Relaxed structures: Ba3Ga3Si2NbO14

In Ba3Ga3Si2NbO14, one Ba atom in 6 was replaced by K, Y or La. All runs used one cell of 46 atoms, in which the atoms and the lattice relaxed.

Ba3Ga3Si2NbO14 (P321), relaxed in r2SCAN+D3(BJ)-ATM:
{"group": "P321", "cell": {"a": 8.511, "c": 5.19}, "sites": [["Ba", "3e", 0, 0.5687, 0], ["Ga", "3f", 0, 0.2556, 0.5], ["Nb", "1a", 0, 0, 0], ["O", "2d", "1/3", "2/3", 0.213], ["O", "6g", 0.1066, 0.8891, 0.2265], ["O", "6g", 0.176, 0.4742, 0.6461], ["Si", "2d", "1/3", "2/3", 0.52]]}

K substituting for Ba in Ba3Ga3Si2NbO14 (P321), 1 in 6, spin-polarized, relaxed in r2SCAN:
{"group": "C2", "cell": {"a": 14.888, "b": 8.549, "c": 10.376, "beta": 90.11}, "sites": [["Ba", "2b", 0, 0.5677, 0.5], ["Ba", "4c", 0.2143, 0.2168, 0.9969], ["Ba", "4c", 0.2144, 0.2137, 0.4996], ["Ga", "4c", 0.0038, 0.2632, 0.7541], ["Ga", "4c", 0.1306, 0.8728, 0.7467], ["Ga", "4c", 0.1309, 0.867, 0.2578], ["K", "2a", 0, 0.5609, 0], ["Nb", "2a", 0, 0.9761, 0], ["Nb", "2b", 0, 0.0012, 0.5], ["O", "4c", 0.0473, 0.1732, 0.099], ["O", "4c", 0.0529, 0.1629, 0.6159], ["O", "4c", 0.0534, 0.8376, 0.6124], ["O", "4c", 0.0568, 0.8416, 0.1189], ["O", "4c", 0.09, 0.3798, 0.3173], ["O", "4c", 0.0903, 0.3919, 0.8227], ["O", "4c", 0.1062, 0.9968, 0.8858], ["O", "4c", 0.1088, 0.0024, 0.3884], ["O", "4c", 0.1461, 0.6699, 0.3272], ["O", "4c", 0.1587, 0.679, 0.8166], ["O", "4c", 0.1664, 0.4981, 0.6038], ["O", "4c", 0.174, 0.5013, 0.1074], ["O", "4c", 0.2366, 0.9342, 0.1814], ["O", "4c", 0.2369, 0.9443, 0.6712], ["Si", "4c", 0.1678, 0.4986, 0.2598], ["Si", "4c", 0.1682, 0.502, 0.7578]]}

K substituting for Ba in Ba3Ga3Si2NbO14 (P321), 1 in 6, spin-polarized, relaxed in PBEsol:
{"group": "C2", "cell": {"a": 14.831, "b": 8.509, "c": 10.351, "beta": 90.05}, "sites": [["Ba", "2b", 0, 0.4309, 0.5], ["Ba", "4c", 0.2132, 0.7846, 0.0017], ["Ba", "4c", 0.2141, 0.7864, 0.5002], ["Ga", "4c", 0.0024, 0.7392, 0.2464], ["Ga", "4c", 0.1299, 0.1268, 0.2531], ["Ga", "4c", 0.1304, 0.1312, 0.7439], ["K", "2a", 0, 0.4367, 0], ["Nb", "2a", 0, 0.0191, 0], ["Nb", "2b", 0, 0.998, 0.5], ["O", "4c", 0.0516, 0.8333, 0.8949], ["O", "4c", 0.0524, 0.164, 0.3878], ["O", "4c", 0.0544, 0.8376, 0.3854], ["O", "4c", 0.0557, 0.1598, 0.8822], ["O", "4c", 0.0887, 0.6093, 0.175], ["O", "4c", 0.0896, 0.6188, 0.6779], ["O", "4c", 0.107, 0.9996, 0.1145], ["O", "4c", 0.109, 0.9946, 0.6122], ["O", "4c", 0.1467, 0.3277, 0.6699], ["O", "4c", 0.1587, 0.3204, 0.1808], ["O", "4c", 0.1664, 0.502, 0.3962], ["O", "4c", 0.1746, 0.4993, 0.8915], ["O", "4c", 0.2361, 0.0559, 0.3324], ["O", "4c", 0.2373, 0.0675, 0.822], ["Si", "4c", 0.1675, 0.4989, 0.241], ["Si", "4c", 0.1682, 0.5007, 0.7375]]}

K substituting for Ba in Ba3Ga3Si2NbO14 (P321), 1 in 6, spin-polarized, relaxed in r2SCAN+D3(BJ)-ATM:
{"group": "C2", "cell": {"a": 14.837, "b": 8.522, "c": 10.355, "beta": 90.09}, "sites": [["Ba", "2b", 0, 0.5667, 0.5], ["Ba", "4c", 0.2146, 0.2172, 0.997], ["Ba", "4c", 0.2149, 0.2142, 0.4995], ["Ga", "4c", 0.0039, 0.2624, 0.7542], ["Ga", "4c", 0.1302, 0.8732, 0.7467], ["Ga", "4c", 0.1306, 0.8671, 0.2578], ["K", "2a", 0, 0.5604, 0], ["Nb", "2a", 0, 0.9756, 0], ["Nb", "2b", 0, 0.0013, 0.5], ["O", "4c", 0.0479, 0.1729, 0.0991], ["O", "4c", 0.0529, 0.8367, 0.6124], ["O", "4c", 0.0537, 0.1626, 0.616], ["O", "4c", 0.0564, 0.8401, 0.119], ["O", "4c", 0.0901, 0.3789, 0.3179], ["O", "4c", 0.0903, 0.3914, 0.8234], ["O", "4c", 0.1064, 0.998, 0.8857], ["O", "4c", 0.1089, 0.0036, 0.3881], ["O", "4c", 0.1456, 0.6699, 0.328], ["O", "4c", 0.1582, 0.6794, 0.8172], ["O", "4c", 0.1664, 0.4982, 0.6041], ["O", "4c", 0.1736, 0.5016, 0.1074], ["O", "4c", 0.2363, 0.9349, 0.1808], ["O", "4c", 0.2366, 0.9449, 0.6709], ["Si", "4c", 0.1677, 0.4986, 0.2601], ["Si", "4c", 0.1682, 0.5021, 0.7583]]}

Y substituting for Ba in Ba3Ga3Si2NbO14 (P321), 1 in 6, relaxed in r2SCAN:
{"group": "C2", "cell": {"a": 14.376, "b": 8.504, "c": 10.427, "beta": 90.17}, "sites": [["Ba", "2b", 0, 0.5753, 0.5], ["Ba", "4c", 0.2162, 0.2249, 0.0072], ["Ba", "4c", 0.2177, 0.2257, 0.4933], ["Ga", "4c", 0.0017, 0.2511, 0.7505], ["Ga", "4c", 0.1222, 0.8711, 0.7593], ["Ga", "4c", 0.1278, 0.8761, 0.2438], ["Nb", "2a", 0, 0.0019, 0], ["Nb", "2b", 0, 0.0009, 0.5], ["O", "4c", 0.0474, 0.8182, 0.112], ["O", "4c", 0.0577, 0.836, 0.6129], ["O", "4c", 0.0606, 0.1617, 0.6146], ["O", "4c", 0.0613, 0.1444, 0.124], ["O", "4c", 0.079, 0.3895, 0.8418], ["O", "4c", 0.0805, 0.3937, 0.3264], ["O", "4c", 0.1118, 0.9993, 0.3854], ["O", "4c", 0.114, 0.0085, 0.8931], ["O", "4c", 0.1316, 0.6715, 0.8409], ["O", "4c", 0.1357, 0.5066, 0.098], ["O", "4c", 0.1589, 0.676, 0.3135], ["O", "4c", 0.1616, 0.5017, 0.621], ["O", "4c", 0.2394, 0.9469, 0.1662], ["O", "4c", 0.2458, 0.9093, 0.7125], ["Si", "4c", 0.1576, 0.4998, 0.2495], ["Si", "4c", 0.1593, 0.5012, 0.7738], ["Y", "2a", 0, 0.596, 0]]}

Y substituting for Ba in Ba3Ga3Si2NbO14 (P321), 1 in 6, relaxed in PBEsol:
{"group": "C2", "cell": {"a": 14.32, "b": 8.457, "c": 10.402, "beta": 90.13}, "sites": [["Ba", "2b", 0, 0.5748, 0.5], ["Ba", "4c", 0.2159, 0.2243, 0.0079], ["Ba", "4c", 0.2174, 0.2258, 0.4933], ["Ga", "4c", 0.0014, 0.249, 0.7508], ["Ga", "4c", 0.1208, 0.8723, 0.7592], ["Ga", "4c", 0.1271, 0.878, 0.2437], ["Nb", "2a", 0, 0.0006, 0], ["Nb", "2b", 0, 0.0014, 0.5], ["O", "4c", 0.046, 0.8167, 0.1116], ["O", "4c", 0.0552, 0.834, 0.6128], ["O", "4c", 0.0623, 0.1602, 0.6146], ["O", "4c", 0.0636, 0.1409, 0.1245], ["O", "4c", 0.0772, 0.3903, 0.8446], ["O", "4c", 0.0804, 0.3927, 0.3287], ["O", "4c", 0.1121, 0.0035, 0.3859], ["O", "4c", 0.1135, 0.0142, 0.8921], ["O", "4c", 0.1315, 0.6729, 0.8437], ["O", "4c", 0.1363, 0.5062, 0.0977], ["O", "4c", 0.159, 0.6773, 0.3159], ["O", "4c", 0.1614, 0.5018, 0.6209], ["O", "4c", 0.2396, 0.9456, 0.1637], ["O", "4c", 0.245, 0.908, 0.71], ["Si", "4c", 0.158, 0.4999, 0.2505], ["Si", "4c", 0.1588, 0.5013, 0.7748], ["Y", "2a", 0, 0.5937, 0]]}

Y substituting for Ba in Ba3Ga3Si2NbO14 (P321), 1 in 6, relaxed in r2SCAN+D3(BJ)-ATM:
{"group": "C2", "cell": {"a": 14.331, "b": 8.472, "c": 10.411, "beta": 90.09}, "sites": [["Ba", "2b", 0, 0.5742, 0.5], ["Ba", "4c", 0.217, 0.2249, 0.0071], ["Ba", "4c", 0.2184, 0.226, 0.4936], ["Ga", "4c", 0.0015, 0.2502, 0.7508], ["Ga", "4c", 0.1217, 0.8716, 0.7591], ["Ga", "4c", 0.1276, 0.8772, 0.2436], ["Nb", "2a", 0, 0.0015, 0], ["Nb", "2b", 0, 0.0013, 0.5], ["O", "4c", 0.0474, 0.8176, 0.1118], ["O", "4c", 0.057, 0.8351, 0.613], ["O", "4c", 0.0613, 0.1614, 0.615], ["O", "4c", 0.0624, 0.1432, 0.1244], ["O", "4c", 0.0784, 0.3894, 0.8427], ["O", "4c", 0.0806, 0.393, 0.3265], ["O", "4c", 0.1122, 0.0007, 0.3854], ["O", "4c", 0.114, 0.0105, 0.8923], ["O", "4c", 0.1311, 0.6719, 0.8412], ["O", "4c", 0.1362, 0.5061, 0.0979], ["O", "4c", 0.1586, 0.6765, 0.3135], ["O", "4c", 0.1614, 0.5014, 0.6213], ["O", "4c", 0.2396, 0.9472, 0.1659], ["O", "4c", 0.2453, 0.9097, 0.7117], ["Si", "4c", 0.1578, 0.4997, 0.2496], ["Si", "4c", 0.1589, 0.5012, 0.7742], ["Y", "2a", 0, 0.5943, 0]]}

La substituting for Ba in Ba3Ga3Si2NbO14 (P321), 1 in 6, relaxed in r2SCAN:
{"group": "C2", "cell": {"a": 14.532, "b": 8.505, "c": 10.464, "beta": 90.04}, "sites": [["Ba", "2b", 0, 0.5721, 0.5], ["Ba", "4c", 0.2163, 0.2193, 0.0036], ["Ba", "4c", 0.2171, 0.2201, 0.4967], ["Ga", "4c", 0.0004, 0.251, 0.7496], ["Ga", "4c", 0.1236, 0.8727, 0.7545], ["Ga", "4c", 0.1269, 0.8755, 0.2471], ["La", "2a", 0, 0.5868, 0], ["Nb", "2a", 0, 0.0026, 0], ["Nb", "2b", 0, 0.0006, 0.5], ["O", "4c", 0.049, 0.8227, 0.1138], ["O", "4c", 0.0553, 0.835, 0.6127], ["O", "4c", 0.0593, 0.1618, 0.6146], ["O", "4c", 0.0595, 0.1521, 0.1192], ["O", "4c", 0.0813, 0.3903, 0.835], ["O", "4c", 0.0835, 0.3906, 0.3246], ["O", "4c", 0.1105, 0.0031, 0.3851], ["O", "4c", 0.1126, 0.0041, 0.8915], ["O", "4c", 0.1394, 0.6729, 0.8332], ["O", "4c", 0.1488, 0.5049, 0.1024], ["O", "4c", 0.1539, 0.6766, 0.3186], ["O", "4c", 0.1635, 0.4997, 0.6159], ["O", "4c", 0.2387, 0.9416, 0.1709], ["O", "4c", 0.2413, 0.9244, 0.6949], ["Si", "4c", 0.1617, 0.5005, 0.2553], ["Si", "4c", 0.1625, 0.5001, 0.768]]}

La substituting for Ba in Ba3Ga3Si2NbO14 (P321), 1 in 6, relaxed in PBEsol:
{"group": "C2", "cell": {"a": 14.463, "b": 8.46, "c": 10.442, "beta": 90.06}, "sites": [["Ba", "2b", 0, 0.5721, 0.5], ["Ba", "4c", 0.216, 0.2191, 0.004], ["Ba", "4c", 0.2168, 0.22, 0.4967], ["Ga", "4c", 0.0005, 0.2489, 0.7494], ["Ga", "4c", 0.1225, 0.8738, 0.7545], ["Ga", "4c", 0.1261, 0.8769, 0.2469], ["La", "2a", 0, 0.586, 0], ["Nb", "2a", 0, 0.0024, 0], ["Nb", "2b", 0, 0.0005, 0.5], ["O", "4c", 0.0471, 0.8213, 0.1136], ["O", "4c", 0.0533, 0.8329, 0.6124], ["O", "4c", 0.0613, 0.1598, 0.6145], ["O", "4c", 0.0614, 0.1496, 0.1194], ["O", "4c", 0.0804, 0.3901, 0.8375], ["O", "4c", 0.083, 0.3899, 0.3272], ["O", "4c", 0.1105, 0.0073, 0.3851], ["O", "4c", 0.1125, 0.0084, 0.8912], ["O", "4c", 0.1392, 0.6741, 0.8361], ["O", "4c", 0.1487, 0.5048, 0.1023], ["O", "4c", 0.154, 0.6779, 0.321], ["O", "4c", 0.1635, 0.4998, 0.6159], ["O", "4c", 0.2384, 0.9409, 0.1681], ["O", "4c", 0.2408, 0.9232, 0.6923], ["Si", "4c", 0.1617, 0.5006, 0.2564], ["Si", "4c", 0.1623, 0.5002, 0.7691]]}

La substituting for Ba in Ba3Ga3Si2NbO14 (P321), 1 in 6, relaxed in r2SCAN+D3(BJ)-ATM:
{"group": "C2", "cell": {"a": 14.486, "b": 8.475, "c": 10.449, "beta": 90.01}, "sites": [["Ba", "2b", 0, 0.5711, 0.5], ["Ba", "4c", 0.2168, 0.2198, 0.0037], ["Ba", "4c", 0.2177, 0.2205, 0.4969], ["Ga", "4c", 0.0003, 0.2501, 0.7497], ["Ga", "4c", 0.1232, 0.8731, 0.7544], ["Ga", "4c", 0.1266, 0.8763, 0.2471], ["La", "2a", 0, 0.5857, 0], ["Nb", "2a", 0, 0.0023, 0], ["Nb", "2b", 0, 0.0008, 0.5], ["O", "4c", 0.0487, 0.8222, 0.1139], ["O", "4c", 0.0546, 0.8341, 0.6129], ["O", "4c", 0.06, 0.1616, 0.6148], ["O", "4c", 0.0604, 0.1514, 0.1195], ["O", "4c", 0.0812, 0.3897, 0.8355], ["O", "4c", 0.0837, 0.3899, 0.3249], ["O", "4c", 0.1109, 0.0043, 0.3852], ["O", "4c", 0.1127, 0.0055, 0.8911], ["O", "4c", 0.1389, 0.6731, 0.8335], ["O", "4c", 0.1491, 0.5046, 0.1025], ["O", "4c", 0.1535, 0.677, 0.3188], ["O", "4c", 0.1634, 0.4995, 0.616], ["O", "4c", 0.2386, 0.942, 0.1705], ["O", "4c", 0.2409, 0.925, 0.6943], ["Si", "4c", 0.1618, 0.5005, 0.2556], ["Si", "4c", 0.1624, 0.5, 0.7683]]}
